Relaxed structures: AgTe

Biaxial strain was applied to AgTe in the (001) plane. Positive strain is tensile. The atoms and the rest of the lattice relaxed, so that the only stress is the imposed one.

AgTe (Pnma), relaxed in PBE (VASP):
{"group": "Pnma", "cell": {"a": 20.1, "b": 8.996, "c": 4.839}, "sites": [["Ag", "4c", 0.0598, 0.75, 0.2156], ["Ag", "4c", 0.161, 0.25, 0.7078], ["Ag", "8d", 0.0714, 0.0064, 0.5867], ["Te", "4c", 0.018, 0.25, 0.2983], ["Te", "4c", 0.2403, 0.75, 0.7994], ["Te", "8d", 0.1573, 0.5199, 0.0454]]}

AgTe (Pnma), -1.2% biaxial strain in the (001) plane, relaxed in PBE (VASP):
{"group": "Pnma", "cell": {"a": 19.861, "b": 8.888, "c": 4.914}, "sites": [["Ag", "4c", 0.0577, 0.75, 0.2203], ["Ag", "4c", 0.1624, 0.25, 0.7127], ["Ag", "8d", 0.0713, 0.0071, 0.5909], ["Te", "4c", 0.0184, 0.25, 0.2933], ["Te", "4c", 0.2406, 0.75, 0.8012], ["Te", "8d", 0.1566, 0.5192, 0.0474]]}

AgTe (Pnma), -2.4% biaxial strain in the (001) plane, relaxed in PBE (VASP):
{"group": "Pnma", "cell": {"a": 19.62, "b": 8.78, "c": 4.994}, "sites": [["Ag", "4c", 0.0555, 0.75, 0.2261], ["Ag", "4c", 0.1642, 0.25, 0.7188], ["Ag", "8d", 0.0709, 0.0085, 0.5972], ["Te", "4c", 0.0191, 0.25, 0.2885], ["Te", "4c", 0.2408, 0.75, 0.8046], ["Te", "8d", 0.1557, 0.5187, 0.0505]]}

AgTe (Pnma), -3.6% biaxial strain in the (001) plane, relaxed in PBE (VASP):
{"group": "Pnma", "cell": {"a": 19.379, "b": 8.672, "c": 5.085}, "sites": [["Ag", "4c", 0.0537, 0.75, 0.2314], ["Ag", "4c", 0.1662, 0.25, 0.7224], ["Ag", "8d", 0.0707, 0.0101, 0.6018], ["Te", "4c", 0.0194, 0.25, 0.285], ["Te", "4c", 0.2409, 0.75, 0.8071], ["Te", "8d", 0.1548, 0.518, 0.0517]]}

AgTe (Pnma), -3.6% biaxial strain in the (001) plane, other dimensions held, relaxed in PBE (VASP):
{"group": "Pnma", "cell": {"a": 19.379, "b": 8.672, "c": 4.839}, "sites": [["Ag", "4c", 0.0532, 0.75, 0.217], ["Ag", "4c", 0.1609, 0.25, 0.7219], ["Ag", "8d", 0.0694, 0.5013, 0.6182], ["Te", "4c", 0.026, 0.25, 0.2903], ["Te", "4c", 0.2419, 0.75, 0.7987], ["Te", "8d", 0.1582, 0.5209, 0.0707]]}
